Trigonal Ta3Nb2CrN6 from first principles

Ta3Nb2CrN6 was modelled from TaNbN2 (P-6; itself made from TaN by substitution) by replacing 33.3% of the Nb by Cr in an ordered pattern.

Method
The geometry is from PBEsol (VASP, 520 eV cutoff) under symmetry constraints. Single-point runs followed with r2SCAN (VASP). Values from the machine-learned potential SevenNet-0 follow a separate relaxation.

Computing times, on virtual CPUs of a shared server
Method | k-points | One run
PBEsol (VASP) | 8×8×6 | 3.2 min on 8 CPUs
r2SCAN (VASP) | 8×8×6 | 9 min on 16 CPUs
SevenNet-0 | n/a | under 1 s on 1 CPU
One run is the wall time to compute the 12-atom cell from scratch, at fixed geometry with those k-points, plus any analysis of its bands, orbitals and charges, which differs between methods.

The density of states is a broadened average over interpolated bands, and can be 20% or more from the value at the Fermi level itself. The spins were started parallel, and another order may lie lower.

Structure
{"space_group": "P3 (No. 143)", "abc_angstrom": [5.14, 5.14, 5.705], "angles": [90, 90, 120], "sites": [["N", "3d", 0.0025, 0.3946, 0.0055], ["N", "3d", 0.0024, 0.3963, 0.4943], ["Cr", "1b", 0.3333, 0.6667, 0.2518], ["Nb", "1a", 0, 0, 0.4994], ["Nb", "1b", 0.3333, 0.6667, 0.7491], ["Ta", "1a", 0, 0, 0], ["Ta", "1c", 0.6667, 0.3333, 0.2507], ["Ta", "1c", 0.6667, 0.3333, 0.7494]]}

Properties
Formation energy (eV/atom): PBEsol gives −1.149, SevenNet-0 gives −0.780
Spin moment per atom (μB): PBEsol gives 0.10, r2SCAN gives 0.11
Volume per atom (Å³): PBEsol gives 10.88, SevenNet-0 gives 11.38
Density of states within 0.4 eV of E_F (states/eV per atom): PBEsol gives 0.34, r2SCAN gives 0.27

It has no band gap in PBEsol, and the states at the Fermi level are mainly Cr d and Ta d.

Stability
At 0 K, SevenNet-0 finds it unstable, with imaginary vibration at the zone centre (down to 71i cm⁻¹). Its PBEsol energy of mixing from TaNbN2 and TaCrN2 in the P-6 structure is +50 meV/atom.